Relaxed structures: Ca5Ge3O

In Ca5Ge3O, one Ge atom in 12 (8-fold site) was replaced by Si or Co. All runs used one cell of 36 atoms, in which the atoms and the lattice relaxed.

Ca5Ge3O (Fmmm), relaxed in r2SCAN:
{"group": "Fmmm", "cell": {"a": 10.935, "b": 10.952, "c": 14.721}, "sites": [["Ca", "8e", 0.25, 0.25, 0], ["Ca", "16m", 0, 0.1571, 0.1583], ["Ca", "16n", 0.1575, 0, 0.3418], ["Ge", "8f", 0.25, 0.25, 0.25], ["Ge", "8g", 0.1131, 0, 0], ["Ge", "8h", 0, 0.1127, 0.5], ["O", "8i", 0, 0, 0.2501]]}

Ca5Ge3O (Fmmm), relaxed in r2SCAN+rVV10:
{"group": "Fmmm", "cell": {"a": 10.891, "b": 10.908, "c": 14.637}, "sites": [["Ca", "8e", 0.25, 0.25, 0], ["Ca", "16m", 0, 0.1577, 0.158], ["Ca", "16n", 0.1581, 0, 0.342], ["Ge", "8f", 0.25, 0.25, 0.25], ["Ge", "8g", 0.1135, 0, 0], ["Ge", "8h", 0, 0.1131, 0.5], ["O", "8i", 0, 0, 0.2501]]}

Si substituting for Ge (8-fold site) in Ca5Ge3O (Fmmm), 1 in 12, relaxed in r2SCAN:
{"group": "C222", "cell": {"a": 10.948, "b": 14.72, "c": 10.932}, "sites": [["Ca", "4g", 0, 0.2515, 0], ["Ca", "4h", 0, 0.2504, 0.5], ["Ca", "8l", 0.0927, 0.0918, 0.7502], ["Ca", "8l", 0.0929, 0.4084, 0.7505], ["Ca", "8l", 0.2498, 0.0918, 0.4075], ["Ca", "8l", 0.2499, 0.4082, 0.0922], ["Ge", "2a", 0, 0, 0], ["Ge", "2c", 0, 0.5, 0.5], ["Ge", "2d", 0, 0, 0.5], ["Ge", "4k", 0.25, 0.25, 0.6369], ["Ge", "4k", 0.25, 0.25, 0.8632], ["Ge", "8l", 0.1373, 0.25, 0.25], ["O", "8l", 0.2498, 0.0001, 0.2499], ["Si", "2b", 0, 0.5, 0]]}

Si substituting for Ge (8-fold site) in Ca5Ge3O (Fmmm), 1 in 12, relaxed in PBEsol:
{"group": "C222", "cell": {"a": 10.85, "b": 14.555, "c": 10.832}, "sites": [["Ca", "4g", 0, 0.2516, 0], ["Ca", "4h", 0, 0.2503, 0.5], ["Ca", "8l", 0.0922, 0.4081, 0.7507], ["Ca", "8l", 0.0922, 0.0921, 0.7502], ["Ca", "8l", 0.2497, 0.4079, 0.0915], ["Ca", "8l", 0.2499, 0.0921, 0.408], ["Ge", "2a", 0, 0, 0], ["Ge", "2c", 0, 0.5, 0.5], ["Ge", "2d", 0, 0, 0.5], ["Ge", "4k", 0.25, 0.25, 0.6354], ["Ge", "4k", 0.25, 0.25, 0.8647], ["Ge", "8l", 0.1358, 0.2499, 0.25], ["O", "8l", 0.2499, 0.0001, 0.2498], ["Si", "2b", 0, 0.5, 0]]}

Si substituting for Ge (8-fold site) in Ca5Ge3O (Fmmm), 1 in 12, relaxed in r2SCAN+rVV10:
{"group": "C222", "cell": {"a": 10.905, "b": 14.636, "c": 10.888}, "sites": [["Ca", "4g", 0, 0.2515, 0], ["Ca", "4h", 0, 0.2504, 0.5], ["Ca", "8l", 0.0921, 0.092, 0.7502], ["Ca", "8l", 0.0923, 0.4082, 0.7504], ["Ca", "8l", 0.2498, 0.092, 0.4081], ["Ca", "8l", 0.25, 0.408, 0.0917], ["Ge", "2a", 0, 0, 0], ["Ge", "2c", 0, 0.5, 0.5], ["Ge", "2d", 0, 0, 0.5], ["Ge", "4k", 0.25, 0.25, 0.6365], ["Ge", "4k", 0.25, 0.25, 0.8635], ["Ge", "8l", 0.1369, 0.25, 0.25], ["O", "8l", 0.2498, 0.0001, 0.2499], ["Si", "2b", 0, 0.5, 0]]}

Co substituting for Ge (8-fold site) in Ca5Ge3O (Fmmm), 1 in 12, spin-polarized, relaxed in r2SCAN:
{"group": "C222", "cell": {"a": 10.898, "b": 14.787, "c": 10.897}, "sites": [["Ca", "4g", 0, 0.2379, 0], ["Ca", "4h", 0, 0.233, 0.5], ["Ca", "8l", 0.087, 0.3996, 0.7382], ["Ca", "8l", 0.1012, 0.089, 0.7532], ["Ca", "8l", 0.2416, 0.4082, 0.4019], ["Ca", "8l", 0.2449, 0.0984, 0.0899], ["Co", "2b", 0, 0.5, 0], ["Ge", "2a", 0, 0, 0], ["Ge", "2c", 0, 0.5, 0.5], ["Ge", "2d", 0, 0, 0.5], ["Ge", "4k", 0.25, 0.25, 0.6338], ["Ge", "4k", 0.25, 0.25, 0.8655], ["Ge", "8l", 0.1341, 0.2495, 0.249], ["O", "8l", 0.2348, 0.4999, 0.239]]}

Co substituting for Ge (8-fold site) in Ca5Ge3O (Fmmm), 1 in 12, spin-polarized, relaxed in PBEsol:
{"group": "C222", "cell": {"a": 10.773, "b": 14.679, "c": 10.754}, "sites": [["Ca", "4g", 0, 0.2351, 0], ["Ca", "4h", 0, 0.2352, 0.5], ["Ca", "8l", 0.0856, 0.4014, 0.7432], ["Ca", "8l", 0.0997, 0.0891, 0.7522], ["Ca", "8l", 0.2427, 0.4082, 0.4036], ["Ca", "8l", 0.2496, 0.0968, 0.0881], ["Co", "2b", 0, 0.5, 0], ["Ge", "2a", 0, 0, 0], ["Ge", "2c", 0, 0.5, 0.5], ["Ge", "2d", 0, 0, 0.5], ["Ge", "4k", 0.25, 0.25, 0.6333], ["Ge", "4k", 0.25, 0.25, 0.8666], ["Ge", "8l", 0.1337, 0.2495, 0.2488], ["O", "8l", 0.2365, 0.4999, 0.2407]]}

Co substituting for Ge (8-fold site) in Ca5Ge3O (Fmmm), 1 in 12, spin-polarized, relaxed in r2SCAN+rVV10:
{"group": "C222", "cell": {"a": 10.851, "b": 14.72, "c": 10.846}, "sites": [["Ca", "4g", 0, 0.2371, 0], ["Ca", "4h", 0, 0.2329, 0.5], ["Ca", "8l", 0.0858, 0.3994, 0.7388], ["Ca", "8l", 0.1011, 0.0889, 0.7531], ["Ca", "8l", 0.2415, 0.4081, 0.4022], ["Ca", "8l", 0.2458, 0.0986, 0.0887], ["Co", "2b", 0, 0.5, 0], ["Ge", "2a", 0, 0, 0], ["Ge", "2c", 0, 0.5, 0.5], ["Ge", "2d", 0, 0, 0.5], ["Ge", "4k", 0.25, 0.25, 0.6333], ["Ge", "4k", 0.25, 0.25, 0.8655], ["Ge", "8l", 0.1339, 0.2493, 0.2489], ["O", "8l", 0.2339, 0.4999, 0.2384]]}
